Relaxed structures: Au2PTe3I2

Biaxial strain was applied to Au2PTe3I2 in the (001) plane. Positive strain is tensile. Indices refer to the conventional cell of the ordered crystal (Pm). The atoms and the rest of the lattice relaxed, so that the only stress is the imposed one.

Au2PTe3I2 (Pm), -2% biaxial strain in the (001) plane, relaxed in PBE (VASP):
{"group": "Pm", "cell": {"a": 4.491, "b": 3.987, "c": 13.51, "beta": 91.7}, "sites": [["Au", "1a", 0.4443, 0, 0.994], ["Au", "1a", 0.5854, 0, 0.5182], ["I", "1a", 0.2314, 0, 0.7414], ["I", "1a", 0.7443, 0, 0.24], ["P", "1b", 0.8609, 0.5, 0.5748], ["Te", "1b", 0.142, 0.5, 0.0803], ["Te", "1b", 0.2392, 0.5, 0.4409], ["Te", "1b", 0.7524, 0.5, 0.9103]]}

Au2PTe3I2 (Pm), -1% biaxial strain in the (001) plane, relaxed in PBE (VASP):
{"group": "Pm", "cell": {"a": 4.537, "b": 4.027, "c": 13.311, "beta": 91.76}, "sites": [["Au", "1a", 0.466, 0, 0.9946], ["Au", "1a", 0.5667, 0, 0.5169], ["I", "1a", 0.218, 0, 0.7436], ["I", "1a", 0.7528, 0, 0.242], ["P", "1b", 0.8386, 0.5, 0.5728], ["Te", "1b", 0.1651, 0.5, 0.0798], ["Te", "1b", 0.2235, 0.5, 0.4398], ["Te", "1b", 0.7693, 0.5, 0.9105]]}

Au2PTe3I2 (Pm), +1% biaxial strain in the (001) plane, relaxed in PBE (VASP):
{"group": "Pm", "cell": {"a": 4.629, "b": 4.109, "c": 13.003, "beta": 91.71}, "sites": [["Au", "1a", 0.4745, 0, 0.9953], ["Au", "1a", 0.5607, 0, 0.5148], ["I", "1a", 0.205, 0, 0.7458], ["I", "1a", 0.7628, 0, 0.2436], ["P", "1b", 0.8258, 0.5, 0.5702], ["Te", "1b", 0.1777, 0.5, 0.0792], ["Te", "1b", 0.2219, 0.5, 0.4394], ["Te", "1b", 0.7716, 0.5, 0.9116]]}

Au2PTe3I2 (Pm), +2% biaxial strain in the (001) plane, relaxed in PBE (VASP):
{"group": "Pm", "cell": {"a": 4.675, "b": 4.149, "c": 12.84, "beta": 91.71}, "sites": [["Au", "1a", 0.4848, 0, 0.9959], ["Au", "1a", 0.5521, 0, 0.5135], ["I", "1a", 0.198, 0, 0.7474], ["I", "1a", 0.7682, 0, 0.2452], ["P", "1b", 0.8136, 0.5, 0.5685], ["Te", "1b", 0.1892, 0.5, 0.0789], ["Te", "1b", 0.2154, 0.5, 0.4387], ["Te", "1b", 0.7787, 0.5, 0.9119]]}

Au2PTe3I2 (Pm), +2% biaxial strain in the (001) plane, other dimensions held, relaxed in PBE (VASP):
{"group": "Pm", "cell": {"a": 4.675, "b": 4.149, "c": 13.149, "beta": 91.76}, "sites": [["Au", "1a", 0.4701, 0, 0.9945], ["Au", "1a", 0.5635, 0, 0.5155], ["I", "1a", 0.1984, 0, 0.7475], ["I", "1a", 0.7733, 0, 0.2398], ["P", "1b", 0.8267, 0.5, 0.5696], ["Te", "1b", 0.1763, 0.5, 0.077], ["Te", "1b", 0.2261, 0.5, 0.4427], ["Te", "1b", 0.7656, 0.5, 0.9133]]}
